Relaxed structures: TaW6Mo

One point defect at a time was put into TaW6Mo: Mo vacancy; Ta vacancy; W vacancy (site 2 of 3). The perfect cell has 32 atoms. Its lattice was held, and the atoms relaxed.

A neutral Mo vacancy in TaW6Mo (Cmmm), 32-atom cell, relaxed in r2SCAN:
{"group": "Fmmm", "cell": {"a": 8.993, "b": 12.717, "c": 17.993}, "sites": [["Mo", "4a", 0, 0, 0], ["Mo", "8c", 0, 0.25, 0.25], ["Ta", "8h", 0, 0.2488, 0.5], ["Ta", "8i", 0, 0, 0.2499], ["W", "16j", 0.25, 0.25, 0.1239], ["W", "16k", 0.25, 0.1267, 0.25], ["W", "16m", 0, 0.1234, 0.376], ["W", "16m", 0, 0.1253, 0.1251], ["W", "16n", 0.2484, 0, 0.3752], ["W", "16o", 0.2481, 0.1224, 0.5]]}

A neutral Mo vacancy in TaW6Mo (Cmmm), 32-atom cell, relaxed in PBEsol:
{"group": "Fmmm", "cell": {"a": 8.942, "b": 12.655, "c": 17.911}, "sites": [["Mo", "4a", 0, 0, 0], ["Mo", "8c", 0, 0.25, 0.25], ["Ta", "8h", 0, 0.2492, 0.5], ["Ta", "8i", 0, 0, 0.2499], ["W", "16j", 0.25, 0.25, 0.1241], ["W", "16k", 0.25, 0.1266, 0.25], ["W", "16m", 0, 0.1235, 0.376], ["W", "16m", 0, 0.1252, 0.1251], ["W", "16n", 0.2483, 0, 0.3753], ["W", "16o", 0.248, 0.1225, 0.5]]}

A neutral Ta vacancy in TaW6Mo (Cmmm), 32-atom cell, relaxed in r2SCAN:
{"group": "Fmmm", "cell": {"a": 8.993, "b": 12.717, "c": 17.993}, "sites": [["Mo", "8h", 0, 0.2494, 0], ["Mo", "8i", 0, 0, 0.25], ["Ta", "4b", 0, 0, 0.5], ["Ta", "8c", 0, 0.25, 0.25], ["W", "16j", 0.25, 0.25, 0.1246], ["W", "16k", 0.25, 0.1238, 0.25], ["W", "16m", 0, 0.1232, 0.1228], ["W", "16m", 0, 0.1254, 0.375], ["W", "16n", 0.2481, 0, 0.1234], ["W", "16o", 0.245, 0.1244, 0]]}

A neutral Ta vacancy in TaW6Mo (Cmmm), 32-atom cell, relaxed in PBEsol:
{"group": "Fmmm", "cell": {"a": 8.942, "b": 12.655, "c": 17.911}, "sites": [["Mo", "8h", 0, 0.2499, 0], ["Mo", "8i", 0, 0, 0.2499], ["Ta", "4b", 0, 0, 0.5], ["Ta", "8c", 0, 0.25, 0.25], ["W", "16j", 0.25, 0.25, 0.1245], ["W", "16k", 0.25, 0.1238, 0.25], ["W", "16m", 0, 0.1234, 0.1228], ["W", "16m", 0, 0.1252, 0.3749], ["W", "16n", 0.248, 0, 0.1235], ["W", "16o", 0.245, 0.1244, 0]]}

A neutral W vacancy (site 2 of 3) in TaW6Mo (Cmmm), 32-atom cell, relaxed in r2SCAN:
{"group": "Fmm2", "cell": {"a": 8.993, "b": 17.993, "c": 12.717}, "sites": [["Mo", "8b", 0.25, 0.25, 0.2502], ["Mo", "8d", 0.2482, 0, 0], ["Ta", "8b", 0.25, 0.25, 0.4997], ["Ta", "8d", 0.2419, 0, 0.2466], ["W", "4a", 0, 0, 0.3788], ["W", "4a", 0, 0, 0.6252], ["W", "4a", 0, 0, 0.8785], ["W", "8c", 0, 0.1237, 0.7502], ["W", "8c", 0, 0.124, 0.002], ["W", "8c", 0, 0.124, 0.2499], ["W", "8c", 0, 0.1261, 0.5004], ["W", "8c", 0, 0.2499, 0.8734], ["W", "8c", 0, 0.25, 0.6265], ["W", "16e", 0.2483, 0.1249, 0.1243], ["W", "16e", 0.25, 0.1242, 0.8747]]}

A neutral W vacancy (site 2 of 3) in TaW6Mo (Cmmm), 32-atom cell, relaxed in PBEsol:
{"group": "Fmm2", "cell": {"a": 8.942, "b": 17.911, "c": 12.655}, "sites": [["Mo", "8b", 0.25, 0.25, 0.2502], ["Mo", "8d", 0.2481, 0, 0.0001], ["Ta", "8b", 0.25, 0.25, 0.4998], ["Ta", "8d", 0.242, 0, 0.2467], ["W", "4a", 0, 0, 0.3789], ["W", "4a", 0, 0, 0.6251], ["W", "4a", 0, 0, 0.8778], ["W", "8c", 0, 0.1237, 0.0018], ["W", "8c", 0, 0.124, 0.75], ["W", "8c", 0, 0.1241, 0.25], ["W", "8c", 0, 0.126, 0.5005], ["W", "8c", 0, 0.2499, 0.8735], ["W", "8c", 0, 0.25, 0.1265], ["W", "16e", 0.2482, 0.1248, 0.1244], ["W", "16e", 0.2499, 0.1242, 0.8747]]}

A neutral W vacancy (site 2 of 3) in TaW6Mo (Cmmm), 32-atom cell, relaxed in r2SCAN+rVV10:
{"group": "Fmm2", "cell": {"a": 8.97, "b": 17.948, "c": 12.688}, "sites": [["Mo", "8b", 0.25, 0.25, 0.2502], ["Mo", "8d", 0.2481, 0, 0.0001], ["Ta", "8b", 0.25, 0.25, 0.4997], ["Ta", "8d", 0.2417, 0, 0.2466], ["W", "4a", 0, 0, 0.3788], ["W", "4a", 0, 0, 0.6252], ["W", "4a", 0, 0, 0.8784], ["W", "8c", 0, 0.1238, 0.7502], ["W", "8c", 0, 0.1239, 0.0021], ["W", "8c", 0, 0.1239, 0.2498], ["W", "8c", 0, 0.1261, 0.5004], ["W", "8c", 0, 0.2499, 0.8734], ["W", "8c", 0, 0.25, 0.6265], ["W", "16e", 0.2483, 0.1249, 0.1243], ["W", "16e", 0.25, 0.1242, 0.8747]]}
